Relaxed structures: PtBi2

In PtBi2, every Bi atom was replaced by Sb or Pb. Each began in the structure of PtBi2, and the atoms and the lattice relaxed within its symmetry.

PtBi2 (P31m), relaxed in r2SCAN (VASP):
{"group": "P31m", "cell": {"a": 6.629, "c": 6.342}, "sites": [["Bi", "1a", 0, 0, 0.3306], ["Bi", "2b", "1/3", "2/3", 0.2131], ["Bi", "3c", 0, 0.6129, 0.7339], ["Pt", "3c", 0, 0.2664, 0.9999]]}

PtBi2 (P31m), relaxed in LDA (SIESTA):
{"group": "P31m", "cell": {"a": 6.546, "c": 6.091}, "sites": [["Bi", "1a", 0, 0, 0.3584], ["Bi", "2b", "1/3", "2/3", 0.2189], ["Bi", "3c", 0, 0.6064, 0.721], ["Pt", "3c", 0, 0.2566, 0.9997]]}

PtSb2 (P-3m1), relaxed in r2SCAN (VASP):
{"group": "P-3m1", "cell": {"a": 3.976, "c": 5.246}, "sites": [["Pt", "1b", 0, 0, 0.5], ["Sb", "2d", "1/3", "2/3", 0.7668]]}

PtSb2 (P-3m1), relaxed in LDA (SIESTA):
{"group": "P-3m1", "cell": {"a": 3.895, "c": 5.242}, "sites": [["Pt", "1b", 0, 0, 0.5], ["Sb", "2d", "1/3", "2/3", 0.2223]]}

PtPb2 (P31m), relaxed in r2SCAN (VASP) (doubtful):
{"group": "P31m", "cell": {"a": 6.626, "c": 6.18}, "sites": [["Pb", "1a", 0, 0, 0.3571], ["Pb", "2b", "1/3", "2/3", 0.216], ["Pb", "3c", 0, 0.611, 0.7251], ["Pt", "3c", 0, 0.2575, 0.998]]}

PtPb2 (P31m), relaxed in PBEsol (VASP):
{"group": "P31m", "cell": {"a": 6.592, "c": 5.97}, "sites": [["Pb", "1a", 0, 0, 0.3784], ["Pb", "2b", "1/3", "2/3", 0.2157], ["Pb", "3c", 0, 0.6, 0.7192], ["Pt", "3c", 0, 0.249, 0.997]]}

PtPb2 (P31m), relaxed in LDA (SIESTA):
{"group": "P31m", "cell": {"a": 6.587, "c": 5.828}, "sites": [["Pb", "1a", 0, 0, 0.3947], ["Pb", "2b", "1/3", "2/3", 0.2154], ["Pb", "3c", 0, 0.594, 0.7143], ["Pt", "3c", 0, 0.2444, 0.9966]]}

PtSb2 (P31m), held on the lattice of PtBi2, relaxed in r2SCAN (VASP):
{"group": "P31m", "cell": {"a": 6.628, "c": 6.344}, "sites": [["Pt", "3c", 0, 0.2799, 0.999], ["Sb", "1a", 0, 0, 0.302], ["Sb", "2b", "1/3", "2/3", 0.1952], ["Sb", "3c", 0, 0.6231, 0.7563]]}

PtSb2 (P31m), held on the lattice of PtBi2, relaxed in PBEsol (VASP):
{"group": "P31m", "cell": {"a": 6.568, "c": 6.155}, "sites": [["Pt", "3c", 0, 0.2721, 0.0001], ["Sb", "1a", 0, 0, 0.3221], ["Sb", "2b", "1/3", "2/3", 0.203], ["Sb", "3c", 0, 0.6167, 0.7433]]}

PtSb2 (P31m), held on the lattice of PtBi2, relaxed in LDA (SIESTA):
{"group": "P31m", "cell": {"a": 6.546, "c": 6.091}, "sites": [["Pt", "3c", 0, 0.2715, 0.0002], ["Sb", "1a", 0, 0, 0.3289], ["Sb", "2b", "1/3", "2/3", 0.2093], ["Sb", "3c", 0, 0.6177, 0.7368]]}
